Trigonal Pb2Hg2S3Te from first principles

The starting structure is that of Pb4S3Se (R-3m), with half of the Pb replaced by Hg and Se replaced by Te in one ordered arrangement.

The geometry is from PBE (420 eV cutoff) under symmetry constraints. Values from the machine-learned potential MACE-MPA-0 and r2SCAN follow a separate relaxation.

Computing times, on virtual CPUs of a shared Intel Xeon (Granite Rapids) server
Method | k-points | One run
PBE | 10×10×10 | 2.5 min on 2 CPUs
r2SCAN | 10×10×10 | 1.7 min on 2 CPUs
MACE-MPA-0 | n/a | under 1 s on 1 CPU
One run is the wall time to compute the 8-atom cell from scratch, at fixed geometry with those k-points, plus any analysis of its bands, orbitals and charges, which differs between methods.

A machine-learned potential finds that this structure, once disturbed, distorts and gains at least 60 meV per atom. The density of states is a broadened average over interpolated bands, and can be 20% or more from the value at the Fermi level itself. The formation energy's elemental references include the S8 molecule.

The crystal is trigonal (R-3m). Its primitive cell in extended XYZ format, in Å:
8
Lattice="2.106 3.6477 0 -2.106 3.6477 0 0 -2.4318 13.5838" pbc="T T T"
S 0 0 10.25
S 0 2.432 6.792
S 0 4.864 3.334
Te 0 0 0
Hg 0 2.432 1.798
Hg 0 2.432 11.786
Pb 0 4.864 8.546
Pb 0 0 5.038

Method | Formation energy (eV/atom) | Volume per atom (Å³) | Density of states at E_F (states/eV per atom)
PBE | −0.265 | 26.09 | 0.15
MACE-MPA-0 | −0.267 | 26.35 | n/a
r2SCAN | −0.367 | 25.52 | 0.12

It has no band gap in PBE, and the states at the Fermi level are mainly Te p and S p.

At 0 K, MACE-MPA-0 finds it unstable against strain.